Relaxed structures: VWSn

Films of VWSn with (101) faces were cut to different thicknesses. Each has the bulk's composition, and bare surfaces. Indices refer to the conventional cell of the ordered crystal (I4/mmm). The in-plane lattice was held at the bulk's, and all atoms relaxed.

The (101) surface of VWSn (I4/mmm), 6.2 Å film, relaxed in r2SCAN:
12
Lattice="10.8563 -0.0124 0 -0.4629 3.1489 0 0 0 18.3193" pbc="T T F"
V 3.364 0.495 6.502
W 6.127 0.901 7.291
Sn 1.076 1.767 7.347
Sn 9.036 1.328 7.475
W 4.055 2.205 8.166
V 6.976 2.634 8.847
V 2.499 0.367 9.472
W 5.419 0.797 10.154
Sn 0.439 1.673 10.844
Sn 8.398 1.235 10.972
W 3.348 2.101 11.029
V 6.111 2.507 11.817

The (101) surface of VWSn (I4/mmm), 6.2 Å film, relaxed in PBEsol:
12
Lattice="10.8604 0.0038 0 -0.4585 3.1184 0 0 0 18.3193" pbc="T T F"
V 3.369 0.495 6.524
W 6.12 0.9 7.278
Sn 1.085 1.752 7.367
Sn 9.064 1.333 7.588
W 4.056 2.189 8.182
V 6.955 2.615 8.843
V 2.527 0.372 9.476
W 5.427 0.798 10.137
Sn 0.419 1.654 10.731
Sn 8.398 1.235 10.953
W 3.363 2.087 11.042
V 6.114 2.492 11.795

The (101) surface of VWSn (I4/mmm), 9.4 Å film, relaxed in r2SCAN:
18
Lattice="10.8563 -0.0124 0 -0.4629 3.1489 0 0 0 21.4399" pbc="T T F"
V 3.513 0.516 6.519
W 5.938 0.873 7.086
Sn 9.09 1.336 7.387
Sn 1.186 1.783 7.409
W 4.02 2.199 8.338
V 6.918 2.626 8.624
V 2.542 0.374 9.577
W 5.564 0.818 10.115
Sn 8.533 1.254 10.549
Sn 0.483 1.679 10.89
W 3.451 2.116 11.325
V 6.473 2.56 11.863
V 2.097 0.308 12.816
W 4.995 0.734 13.102
Sn 7.83 1.151 14.031
Sn -0.075 1.597 14.053
W 3.077 2.061 14.354
V 5.502 2.417 14.921

The (101) surface of VWSn (I4/mmm), 9.4 Å film, relaxed in PBEsol:
18
Lattice="10.8604 0.0038 0 -0.4585 3.1184 0 0 0 21.4399" pbc="T T F"
V 3.544 0.521 6.529
W 5.938 0.873 7.103
Sn 1.21 1.771 7.403
Sn 9.124 1.341 7.489
W 4.029 2.185 8.36
V 6.921 2.61 8.648
V 2.564 0.377 9.575
W 5.571 0.819 10.112
Sn 8.539 1.255 10.607
Sn 0.484 1.664 10.832
W 3.452 2.1 11.328
V 6.459 2.543 11.865
V 2.102 0.309 12.792
W 4.994 0.734 13.08
Sn 7.813 1.149 14.037
Sn -0.1 1.578 13.951
W 3.085 2.046 14.337
V 5.479 2.398 14.911

The (101) surface of VWSn (I4/mmm), 12.5 Å film, relaxed in r2SCAN:
24
Lattice="10.8563 -0.0124 0 -0.4629 3.1489 0 0 0 24.5606" pbc="T T F"
V 3.525 0.518 6.519
W 5.976 0.879 7.102
Sn 9.078 1.335 7.276
Sn 1.192 1.784 7.387
W 4.041 2.203 8.337
V 6.954 2.631 8.615
V 2.573 0.378 9.537
W 5.562 0.818 10.124
Sn 8.564 1.259 10.483
Sn 0.528 1.686 10.836
W 3.491 2.122 11.378
V 6.454 2.557 11.826
V 2.102 0.309 12.735
W 5.066 0.745 13.183
Sn 8.028 1.18 13.725
Sn -0.007 1.607 14.078
W 2.995 2.049 14.437
V 5.983 2.488 15.023
V 1.602 0.236 15.945
W 4.515 0.664 16.223
Sn 7.364 1.083 17.174
Sn 10.334 1.519 17.284
W 2.58 1.988 17.459
V 5.031 2.348 18.042

The (101) surface of VWSn (I4/mmm), 12.5 Å film, relaxed in PBEsol:
24
Lattice="10.8604 0.0038 0 -0.4585 3.1184 0 0 0 24.5606" pbc="T T F"
V 3.54 0.52 6.549
W 5.971 0.878 7.134
Sn 9.101 1.338 7.38
Sn 1.203 1.77 7.411
W 4.043 2.187 8.372
V 6.951 2.615 8.649
V 2.586 0.38 9.553
W 5.563 0.818 10.138
Sn 8.57 1.26 10.539
Sn 0.518 1.669 10.823
W 3.495 2.107 11.389
V 6.439 2.54 11.835
V 2.125 0.312 12.726
W 5.068 0.745 13.172
Sn 8.045 1.183 13.737
Sn -0.006 1.592 14.022
W 3 2.034 14.423
V 5.978 2.472 15.008
V 1.613 0.237 15.911
W 4.521 0.665 16.189
Sn 7.36 1.082 17.149
Sn 10.323 1.518 17.181
W 2.593 1.974 17.426
V 5.024 2.332 18.012
